Crystal record: Hf3TaFe8 (P3m1)

The starting structure is Materials Project mp-1224446.

VASP relaxed the atoms and the lattice in PBE, with PBE PAW potentials (Fe_pv, Hf_pv, Ta_pv), a 520 eV cutoff, Gaussian smearing of 0.1 eV and 6×6×3 k-points along the computed cell's own vectors. The spins are collinear and spin–orbit coupling is left out, so no moment has an orbital part. An atom's moment is the part within a sphere round it, so the atoms' moments needn't add up to the cell's. In a test, such moments on V to Ni lay typically 0.2 to 0.4 μB from measured ordered moments. In a test, a search of spin orders like the one below ended with antiparallel spins for three in four known antiferromagnets, and with parallel ones for seven in eight ferromagnets.

Computing times, on virtual CPUs of a shared server
Method | k-points | Work | Runs | Total CPU time
PBE (VASP) | 6×6×3 | 1 cell of 12 atoms, relaxed | 7 | 20 h
A total includes any relaxation, mostly from another method's geometry, and further runs for band edges, spin states, other properties or references, whose cells and meshes can differ.

The PBE formation energy is against the pure elements, each relaxed by the same method, and has no fitted corrections. In a test on known compounds, such values lay typically 0.05 eV per atom from measured enthalpies, and over 0.18 in one case of ten. It doesn't show whether the crystal is stable against other compounds.

The crystal is trigonal (P3m1). Its 12-atom cell in extended XYZ format, in Å:
12
Lattice="4.9054 0 0 -2.4527 4.2482 0 0 0 7.9918" pbc="T T T"
Fe 2.453 1.416 4.002
Fe 2.453 1.416 7.99
Fe 2.453 2.844 5.973
Fe 3.689 0.702 5.973
Fe 1.216 0.702 5.973
Fe 0 4.233 2.018
Fe 1.213 2.132 2.018
Fe -1.213 2.132 2.018
Hf 0 0 3.519
Hf 0 0 0.503
Hf 0 2.832 7.47
Ta 0 2.832 4.491

Spin moments in μB, in the same order of atoms:
PBE: 1.73 1.78 1.75 1.75 1.75 1.79 1.79 1.79 −0.37 −0.43 −0.40 −0.42

Property | Method and value
Net spin moment of the 12-atom cell | PBE gives 11.87 μB
Formation energy | PBE gives −0.293 eV/atom
Volume | PBE gives 13.88 Å³ per atom

In PBE the state given has antiparallel spins that don't cancel, and no gap or one of under 0.1 eV. Its spins started with sizes of 3 μB on Fe. The crystal was first relaxed from a start with parallel spins, and two other patterns of signs were then tried at that geometry. The first state is the one given. The nearest other had antiparallel spins that cancel, and lay 16 meV per atom of Fe above it. An order that wasn't tried may lie lower. The relaxation kept the symmetry of the atoms and their starting spins. Any distortions of under 0.02 Å were then averaged out.

The measured ordered moment of Fe is 1.02 μB at 2 K (HAL record hal-03185229, authors and year not shown; on samples of about this composition whose sites are disordered; it includes the orbital moment), while PBE gives 1.79 μB.